Nb2Mn3Al (Cmmm)

This crystal was modelled from V2Mn3Al (Cmmm) by replacing V by Nb.

How was it computed?
VASP relaxed the cell in r2SCAN, with PBE PAW potentials (Al, Mn_pv, Nb_sv), a 500 eV cutoff, Gaussian smearing of 0.1 eV. A copy was also relaxed with PBEsol (Quantum ESPRESSO) and the machine-learned potential PET-OMat-S.

Computing times, on virtual CPUs of a shared Intel Xeon server
Method | k-points | One run
r2SCAN (VASP) | 10×10×13 | not given
PBEsol (Quantum ESPRESSO) | 10×10×13 | 3.6 min on 16 CPUs
RPA@PBEsol (VASP) | n/a | not given
PET-OMat-S | n/a | under 1 s on 1 CPU
PBEsol+DMFT (w2dynamics) | 10×8×8 | not given
One run is the wall time to compute the 6-atom cell from scratch, at fixed geometry with those k-points, plus any analysis of its bands, orbitals and charges, which differs between methods. The RPA's time for a cell covers about twenty starts of its program, on the primitive cell and several k-meshes, which count as one run. DMFT's k-points and times are for primitive cells, which can have fewer atoms, and one run covers its bands and all the iterations of its loop.

r2SCAN tends to overstate a metal's moments. The formation energy's elemental references include antiferromagnetic fcc Mn. The spins were started parallel, and another order may lie lower.

Where are the atoms?
data_Nb2Mn3Al
_symmetry_space_group_name_H-M 'Cmmm'
_symmetry_Int_Tables_number 65
_cell_length_a 4.379
_cell_length_b 13.029
_cell_length_c 3.203
_cell_angle_alpha 90
_cell_angle_beta 90
_cell_angle_gamma 90
loop_
_atom_site_label
_atom_site_fract_x
_atom_site_fract_y
_atom_site_fract_z
Al1 0 0 0
Nb1 0 0.3397 0
Mn1 0 0.5 0.5
Mn2 0 0.1721 0.5

What does the calculation predict?
Property | Method and value
Formation energy (eV/atom) | r2SCAN gives −0.096, PBEsol gives −0.195, PET-OMat-S gives −0.189
Spin moment per atom (μB) | r2SCAN gives 0.97, PBEsol gives 0.27
Volume per atom (Å³) | r2SCAN gives 15.23, PBEsol gives 13.33, PET-OMat-S gives 13.96
Bulk modulus (GPa) | PET-OMat-S gives 161

It has no band gap in r2SCAN, and the states at the Fermi level are mainly Mn d and Nb d. Dynamical mean-field theory (PBEsol+DMFT in w2dynamics; U = 6 eV and J = 0.76 eV on Mn d; U = 3 eV and J = 0.48 eV on Nb d) describes the paramagnet at 600 K. Such results depend on U and J. The paramagnet is a metal whose quasiparticles are damped, so its mass enhancement is rough. It has a mass enhancement of 2.2 and unscreened d moments of up to 1.1 μB.

What is known of its stability?
At 0 K, PET-OMat-S finds no imaginary vibration in a supercell of 12 atoms. The RPA's numerical error is about 5 meV per atom in a crystal with a clear gap and 15 in one without (40 in a magnetic metal), or at times three times that, so it doesn't resolve smaller differences. Its formation energies count from magnetic elements whose own energies can be 0.1 to 0.2 eV per atom off. In RPA@PBEsol (VASP), at the r2SCAN geometry and so with some strain energy, this crystal's formation energy from the elements is −0.138 eV/atom.